Relaxed structures: SrWO4

A uniaxial stress strained SrWO4 along [110]. Positive strain is tensile. The atoms and the rest of the lattice relaxed, so that the only stress is the imposed one.

SrWO4 (I41/a), relaxed in HSE06 (VASP):
{"group": "I4_1/a", "origin": 2, "cell": {"a": 5.457, "c": 12.008}, "sites": [["O", "16f", 0.1385, 0.4851, 0.207], ["Sr", "4b", 0, 0.25, 0.625], ["W", "4a", 0, 0.25, 0.125]]}

SrWO4 (I41/a), relaxed in optB88-vdW (SIESTA):
{"group": "I4_1/a", "origin": 2, "cell": {"a": 5.449, "c": 12.069}, "sites": [["O", "16f", 0.1414, 0.4881, 0.2078], ["Sr", "4b", 0, 0.25, 0.625], ["W", "4a", 0, 0.25, 0.125]]}

SrWO4 (I41/a), -3% uniaxial strain along [110], relaxed in HSE06 (VASP):
{"group": "C2/c", "cell": {"a": 7.485, "b": 12.104, "c": 5.353, "beta": 133.28}, "sites": [["O", "8f", 0.1406, 0.2938, 0.1518], ["O", "8f", 0.2349, 0.457, 0.6235], ["Sr", "4e", 0, 0.1252, 0.75], ["W", "4e", 0, 0.3775, 0.25]]}

SrWO4 (I41/a), -3% uniaxial strain along [110], relaxed in PBEsol (VASP):
{"group": "C2/c", "cell": {"a": 7.433, "b": 11.917, "c": 5.296, "beta": 132.93}, "sites": [["O", "8f", 0.1442, 0.2929, 0.1557], ["O", "8f", 0.2354, 0.46, 0.6336], ["Sr", "4e", 0, 0.1257, 0.75], ["W", "4e", 0, 0.38, 0.25]]}

SrWO4 (I41/a), -3% uniaxial strain along [110], relaxed in r2SCAN (VASP):
{"group": "C2/c", "cell": {"a": 7.47, "b": 12.036, "c": 5.333, "beta": 133.17}, "sites": [["O", "8f", 0.1431, 0.2927, 0.1541], ["O", "8f", 0.2352, 0.458, 0.6283], ["Sr", "4e", 0, 0.1251, 0.75], ["W", "4e", 0, 0.3779, 0.25]]}

SrWO4 (I41/a), -3% uniaxial strain along [110], relaxed in optB88-vdW (SIESTA):
{"group": "C2/c", "cell": {"a": 7.474, "b": 12.183, "c": 5.338, "beta": 133.24}, "sites": [["O", "8f", 0.1421, 0.2924, 0.15], ["O", "8f", 0.2384, 0.4572, 0.6294], ["Sr", "4e", 0, 0.1247, 0.75], ["W", "4e", 0, 0.3771, 0.25]]}

SrWO4 (I41/a), -1.5% uniaxial strain along [110], relaxed in HSE06 (VASP):
{"group": "C2/c", "cell": {"a": 7.601, "b": 12.057, "c": 5.406, "beta": 134.18}, "sites": [["O", "8f", 0.1398, 0.2935, 0.153], ["O", "8f", 0.235, 0.457, 0.6236], ["Sr", "4e", 0, 0.1252, 0.75], ["W", "4e", 0, 0.3762, 0.25]]}

SrWO4 (I41/a), -1.5% uniaxial strain along [110], relaxed in PBEsol (VASP):
{"group": "C2/c", "cell": {"a": 7.547, "b": 11.886, "c": 5.359, "beta": 134.01}, "sites": [["O", "8f", 0.1446, 0.2919, 0.1574], ["O", "8f", 0.2356, 0.4593, 0.6317], ["Sr", "4e", 0, 0.1253, 0.75], ["W", "4e", 0, 0.3773, 0.25]]}

SrWO4 (I41/a), -1.5% uniaxial strain along [110], relaxed in r2SCAN (VASP):
{"group": "C2/c", "cell": {"a": 7.586, "b": 11.991, "c": 5.391, "beta": 134.13}, "sites": [["O", "8f", 0.1429, 0.2923, 0.1557], ["O", "8f", 0.2353, 0.458, 0.6278], ["Sr", "4e", 0, 0.1251, 0.75], ["W", "4e", 0, 0.3763, 0.25]]}

SrWO4 (I41/a), -1.5% uniaxial strain along [110], relaxed in optB88-vdW (SIESTA):
{"group": "C2/c", "cell": {"a": 7.59, "b": 12.126, "c": 5.395, "beta": 134.15}, "sites": [["O", "8f", 0.1419, 0.2923, 0.1518], ["O", "8f", 0.2383, 0.4575, 0.6295], ["Sr", "4e", 0, 0.1249, 0.75], ["W", "4e", 0, 0.376, 0.25]]}

SrWO4 (I41/a), +1.5% uniaxial strain along [110], relaxed in HSE06 (VASP):
{"group": "C2/c", "cell": {"a": 7.683, "b": 11.955, "c": 5.467, "beta": 134.23}, "sites": [["O", "8f", 0.1385, 0.207, 0.1533], ["O", "8f", 0.2333, 0.0425, 0.6201], ["Sr", "4e", 0, 0.3747, 0.75], ["W", "4e", 0, 0.1239, 0.25]]}

SrWO4 (I41/a), +1.5% uniaxial strain along [110], relaxed in PBEsol (VASP):
{"group": "C2/c", "cell": {"a": 7.623, "b": 11.792, "c": 5.416, "beta": 134.11}, "sites": [["O", "8f", 0.144, 0.2086, 0.1584], ["O", "8f", 0.234, 0.0404, 0.6286], ["Sr", "4e", 0, 0.3746, 0.75], ["W", "4e", 0, 0.123, 0.25]]}

SrWO4 (I41/a), +1.5% uniaxial strain along [110], relaxed in r2SCAN (VASP):
{"group": "C2/c", "cell": {"a": 7.667, "b": 11.887, "c": 5.452, "beta": 134.2}, "sites": [["O", "8f", 0.1421, 0.2081, 0.1569], ["O", "8f", 0.2335, 0.0416, 0.6248], ["Sr", "4e", 0, 0.3748, 0.75], ["W", "4e", 0, 0.1238, 0.25]]}

SrWO4 (I41/a), +1.5% uniaxial strain along [110], relaxed in optB88-vdW (SIESTA):
{"group": "C2/c", "cell": {"a": 7.675, "b": 12.011, "c": 5.456, "beta": 134.2}, "sites": [["O", "8f", 0.1415, 0.2081, 0.1535], ["O", "8f", 0.2362, 0.042, 0.6267], ["Sr", "4e", 0, 0.375, 0.75], ["W", "4e", 0, 0.124, 0.25]]}

SrWO4 (I41/a), +3% uniaxial strain along [110], relaxed in HSE06 (VASP):
{"group": "C2/c", "cell": {"a": 7.653, "b": 11.904, "c": 5.481, "beta": 133.52}, "sites": [["O", "8f", 0.1382, 0.2072, 0.1529], ["O", "8f", 0.2316, 0.0419, 0.616], ["Sr", "4e", 0, 0.3742, 0.75], ["W", "4e", 0, 0.1229, 0.25]]}

SrWO4 (I41/a), +3% uniaxial strain along [110], relaxed in PBEsol (VASP):
{"group": "C2/c", "cell": {"a": 7.585, "b": 11.739, "c": 5.417, "beta": 133.24}, "sites": [["O", "8f", 0.1433, 0.2084, 0.1578], ["O", "8f", 0.2323, 0.0396, 0.6262], ["Sr", "4e", 0, 0.3741, 0.75], ["W", "4e", 0, 0.1212, 0.25]]}

SrWO4 (I41/a), +3% uniaxial strain along [110], relaxed in r2SCAN (VASP):
{"group": "C2/c", "cell": {"a": 7.635, "b": 11.835, "c": 5.461, "beta": 133.42}, "sites": [["O", "8f", 0.1418, 0.2082, 0.1564], ["O", "8f", 0.2318, 0.0411, 0.6214], ["Sr", "4e", 0, 0.3744, 0.75], ["W", "4e", 0, 0.1226, 0.25]]}

SrWO4 (I41/a), +3% uniaxial strain along [110], relaxed in optB88-vdW (SIESTA):
{"group": "C2/c", "cell": {"a": 7.645, "b": 11.956, "c": 5.466, "beta": 133.44}, "sites": [["O", "8f", 0.1413, 0.2084, 0.1533], ["O", "8f", 0.2345, 0.0418, 0.6234], ["Sr", "4e", 0, 0.3747, 0.75], ["W", "4e", 0, 0.1231, 0.25]]}

SrWO4 (I41/a), +3% uniaxial strain along [110], other dimensions held, relaxed in HSE06 (VASP):
{"group": "C2/c", "cell": {"a": 7.718, "b": 12.001, "c": 5.54, "beta": 134.15}, "sites": [["O", "8f", 0.1366, 0.2068, 0.152], ["O", "8f", 0.2325, 0.0427, 0.614], ["Sr", "4e", 0, 0.3744, 0.75], ["W", "4e", 0, 0.1239, 0.25]]}

SrWO4 (I41/a), +3% uniaxial strain along [110], other dimensions held, relaxed in PBEsol (VASP):
{"group": "C2/c", "cell": {"a": 7.663, "b": 11.842, "c": 5.501, "beta": 134.15}, "sites": [["O", "8f", 0.1423, 0.2085, 0.1573], ["O", "8f", 0.2336, 0.041, 0.6222], ["Sr", "4e", 0, 0.3745, 0.75], ["W", "4e", 0, 0.1236, 0.25]]}

SrWO4 (I41/a), +3% uniaxial strain along [110], other dimensions held, relaxed in r2SCAN (VASP):
{"group": "C2/c", "cell": {"a": 7.702, "b": 11.938, "c": 5.528, "beta": 134.15}, "sites": [["O", "8f", 0.1402, 0.2079, 0.1555], ["O", "8f", 0.233, 0.042, 0.6189], ["Sr", "4e", 0, 0.3746, 0.75], ["W", "4e", 0, 0.1239, 0.25]]}

SrWO4 (I41/a), +3% uniaxial strain along [110], other dimensions held, relaxed in optB88-vdW (SIESTA):
{"group": "C2/c", "cell": {"a": 7.707, "b": 12.068, "c": 5.532, "beta": 134.15}, "sites": [["O", "8f", 0.1398, 0.2078, 0.1523], ["O", "8f", 0.2358, 0.0427, 0.6213], ["Sr", "4e", 0, 0.3748, 0.75], ["W", "4e", 0, 0.1242, 0.25]]}
